Relaxed structures: Cu3In5

Biaxial strain was applied to Cu3In5 in the (001) plane. Positive strain is tensile. The atoms and the rest of the lattice relaxed, so that the only stress is the imposed one.

Cu3In5 (Pm), -0.5% biaxial strain in the (001) plane, relaxed in PBEsol (VASP):
{"group": "Pm", "cell": {"a": 5.865, "b": 3.313, "c": 8.198, "beta": 99.4}, "sites": [["Cu", "1a", 0.7751, 0, 0.2491], ["Cu", "1b", 0.5846, 0.5, 0.414], ["Cu", "1b", 0.7123, 0.5, 0.7835], ["In", "1a", 0.0072, 0, 0.974], ["In", "1a", 0.3867, 0, 0.6451], ["In", "1a", 0.9007, 0, 0.5839], ["In", "1b", 0.1411, 0.5, 0.3053], ["In", "1b", 0.4924, 0.5, 0.0451]]}

Cu3In5 (Pm), -1% biaxial strain in the (001) plane, relaxed in PBEsol (VASP):
{"group": "Pm", "cell": {"a": 5.835, "b": 3.296, "c": 8.24, "beta": 99.15}, "sites": [["Cu", "1a", 0.7744, 0, 0.2491], ["Cu", "1b", 0.5843, 0.5, 0.4141], ["Cu", "1b", 0.7128, 0.5, 0.7842], ["In", "1a", 0.0075, 0, 0.974], ["In", "1a", 0.3867, 0, 0.6449], ["In", "1a", 0.9004, 0, 0.5834], ["In", "1b", 0.1412, 0.5, 0.3053], ["In", "1b", 0.4927, 0.5, 0.0449]]}

Cu3In5 (Pm), -1.5% biaxial strain in the (001) plane, relaxed in PBEsol (VASP):
{"group": "Pm", "cell": {"a": 5.806, "b": 3.279, "c": 8.287, "beta": 98.91}, "sites": [["Cu", "1a", 0.7736, 0, 0.2491], ["Cu", "1b", 0.584, 0.5, 0.4143], ["Cu", "1b", 0.7133, 0.5, 0.7848], ["In", "1a", 0.0074, 0, 0.9742], ["In", "1a", 0.3868, 0, 0.6447], ["In", "1a", 0.9002, 0, 0.5828], ["In", "1b", 0.1414, 0.5, 0.3053], ["In", "1b", 0.4932, 0.5, 0.0447]]}

Cu3In5 (Pm), -1.5% biaxial strain in the (001) plane, other dimensions held, relaxed in PBEsol (VASP):
{"group": "Pm", "cell": {"a": 5.806, "b": 3.279, "c": 8.158, "beta": 99.46}, "sites": [["Cu", "1a", 0.7732, 0, 0.2471], ["Cu", "1b", 0.5841, 0.5, 0.4138], ["Cu", "1b", 0.7142, 0.5, 0.785], ["In", "1a", 0.0108, 0, 0.9744], ["In", "1a", 0.387, 0, 0.646], ["In", "1a", 0.9012, 0, 0.5838], ["In", "1b", 0.1402, 0.5, 0.3063], ["In", "1b", 0.4892, 0.5, 0.0435]]}
